Relaxed structures: RuCo2NiSi8

Biaxial strain was applied to RuCo2NiSi8 in the (001) plane. Positive strain is tensile. Indices refer to the conventional cell of the ordered crystal (Pmmm). On the tetragonal axes of the simpler crystal in which Ni and Ru aren't told apart, (001) is of the type {100}. The atoms and the rest of the lattice relaxed, so that the only stress is the imposed one.

RuCo2NiSi8 (Pmmm), -0.75% biaxial strain in the (001) plane, relaxed in r2SCAN (VASP):
{"group": "Pmmm", "cell": {"a": 3.725, "b": 5.523, "c": 7.625}, "sites": [["Co", "2q", 0, 0, 0.2412], ["Ni", "1f", 0.5, 0.5, 0], ["Ru", "1h", 0.5, 0.5, 0.5], ["Si", "2m", 0, 0.248, 0], ["Si", "2n", 0, 0.2224, 0.5], ["Si", "4v", 0.5, 0.2414, 0.244]]}

RuCo2NiSi8 (Pmmm), -0.75% biaxial strain in the (001) plane, relaxed in PBEsol (VASP):
{"group": "Pmmm", "cell": {"a": 3.727, "b": 5.507, "c": 7.634}, "sites": [["Co", "2q", 0, 0, 0.2411], ["Ni", "1f", 0.5, 0.5, 0], ["Ru", "1h", 0.5, 0.5, 0.5], ["Si", "2m", 0, 0.248, 0], ["Si", "2n", 0, 0.2233, 0.5], ["Si", "4v", 0.5, 0.2422, 0.2441]]}

RuCo2NiSi8 (Pmmm), +0.75% biaxial strain in the (001) plane, relaxed in r2SCAN (VASP):
{"group": "Pmmm", "cell": {"a": 3.781, "b": 5.607, "c": 7.506}, "sites": [["Co", "2q", 0, 0, 0.2411], ["Ni", "1f", 0.5, 0.5, 0], ["Ru", "1h", 0.5, 0.5, 0.5], ["Si", "2m", 0, 0.2523, 0], ["Si", "2n", 0, 0.2252, 0.5], ["Si", "4v", 0.5, 0.2354, 0.2445]]}

RuCo2NiSi8 (Pmmm), +0.75% biaxial strain in the (001) plane, relaxed in PBEsol (VASP):
{"group": "Pmmm", "cell": {"a": 3.783, "b": 5.591, "c": 7.51}, "sites": [["Co", "2q", 0, 0, 0.241], ["Ni", "1f", 0.5, 0.5, 0], ["Ru", "1h", 0.5, 0.5, 0.5], ["Si", "2m", 0, 0.2524, 0], ["Si", "2n", 0, 0.2264, 0.5], ["Si", "4v", 0.5, 0.2361, 0.2446]]}

RuCo2NiSi8 (Pmmm), +1.5% biaxial strain in the (001) plane, relaxed in r2SCAN (VASP):
{"group": "Pmmm", "cell": {"a": 3.809, "b": 5.648, "c": 7.442}, "sites": [["Co", "2q", 0, 0, 0.241], ["Ni", "1f", 0.5, 0.5, 0], ["Ru", "1h", 0.5, 0.5, 0.5], ["Si", "2m", 0, 0.2548, 0], ["Si", "2n", 0, 0.227, 0.5], ["Si", "4v", 0.5, 0.2323, 0.2448]]}

RuCo2NiSi8 (Pmmm), +1.5% biaxial strain in the (001) plane, relaxed in PBEsol (VASP):
{"group": "Pmmm", "cell": {"a": 3.811, "b": 5.632, "c": 7.443}, "sites": [["Co", "2q", 0, 0, 0.2408], ["Ni", "1f", 0.5, 0.5, 0], ["Ru", "1h", 0.5, 0.5, 0.5], ["Si", "2m", 0, 0.255, 0], ["Si", "2n", 0, 0.2283, 0.5], ["Si", "4v", 0.5, 0.233, 0.2448]]}

RuCo2NiSi8 (Pmmm), +1.5% biaxial strain in the (001) plane, other dimensions held, relaxed in r2SCAN (VASP):
{"group": "Pmmm", "cell": {"a": 3.809, "b": 5.648, "c": 7.569}, "sites": [["Co", "2q", 0, 0, 0.2412], ["Ni", "1f", 0.5, 0.5, 0], ["Ru", "1h", 0.5, 0.5, 0.5], ["Si", "2m", 0, 0.2517, 0], ["Si", "2n", 0, 0.2252, 0.5], ["Si", "4v", 0.5, 0.2354, 0.2449]]}

RuCo2NiSi8 (Pmmm), +1.5% biaxial strain in the (001) plane, other dimensions held, relaxed in PBEsol (VASP):
{"group": "Pmmm", "cell": {"a": 3.811, "b": 5.632, "c": 7.576}, "sites": [["Co", "2q", 0, 0, 0.2411], ["Ni", "1f", 0.5, 0.5, 0], ["Ru", "1h", 0.5, 0.5, 0.5], ["Si", "2m", 0, 0.2516, 0], ["Si", "2n", 0, 0.2265, 0.5], ["Si", "4v", 0.5, 0.2361, 0.245]]}
